Crystal record: NaTlCu2Te2 (P-3m1)

This crystal was built from NaTlAu2Te2 (P-3m1) by replacing Au by Cu.

The geometry is from r2SCAN (VASP, 500 eV cutoff) under symmetry constraints. Single-point runs followed with the hybrid HSE06 (VASP).

Computing times, on virtual CPUs of a shared Intel Xeon server
Method | k-points | One run
r2SCAN (VASP) | 8×8×4 | not given
r2SCAN (GPAW) | 8×8×4 | 3 min on 2 CPUs
rSCAN (GPAW) | 8×8×4 | 3 min on 2 CPUs
HSE06 (VASP) | 4×4×2 | not given
B1WC (VASP) | 4×4×2 | not given
One run is the wall time to compute the 6-atom cell from scratch, at fixed geometry with those k-points, plus any analysis of its bands, orbitals and charges, which differs between methods.

Spin-orbit coupling is left out of the properties listed below, though the crystal holds Te and Tl. For the thermal conductivity, force constants were fitted to randomly displaced supercells, with k-meshes of their own, for the phonons' Boltzmann equation with three-phonon, four-phonon and isotope scattering. The crystal is perfect, ordered and at its 0 K volume, and conduction and scattering by electrons are left out. With r2SCAN or PBEsol, half of about 90 measured crystals came within a fifth and nine in ten within a factor of 2, not counting the softest and most anharmonic, for which no value is given. Heat that tunnels between modes is added, by Wigner's formula. Where no program gave Born charges under r2SCAN, PBEsol's were used, which in eleven tests changed a value by up to 4%.

data_NaTlCu2Te2
_symmetry_space_group_name_H-M 'P-3m1'
_symmetry_Int_Tables_number 164
_cell_length_a 4.395
_cell_length_b 4.395
_cell_length_c 9.305
_cell_angle_alpha 90
_cell_angle_beta 90
_cell_angle_gamma 120
loop_
_atom_site_label
_atom_site_fract_x
_atom_site_fract_y
_atom_site_fract_z
Na1 0 0 0
Te1 0.6667 0.3333 0.2289
Cu1 0.3333 0.6667 0.2337
Tl1 0 0 0.5

Property | Method and value
Band gap (eV) | r2SCAN gives 0.61, HSE06 gives 1.07
Formation energy (eV/atom) | r2SCAN gives −0.408
Volume per atom (Å³) | r2SCAN gives 25.95
Mean lattice thermal conductivity at 300 K (W/(m K)) | r2SCAN gives 0.994

In r2SCAN the gap is indirect; the valence edge is mainly Cu d and Te p. The machine-learned potential PET-OMAD-S disagrees on the formation energy, giving −0.259 eV/atom. PBEsol in the program VASP disagrees on the formation energy, giving −0.278 eV/atom.

At 0 K, PBEsol in the program VASP finds no imaginary vibration at the zone centre.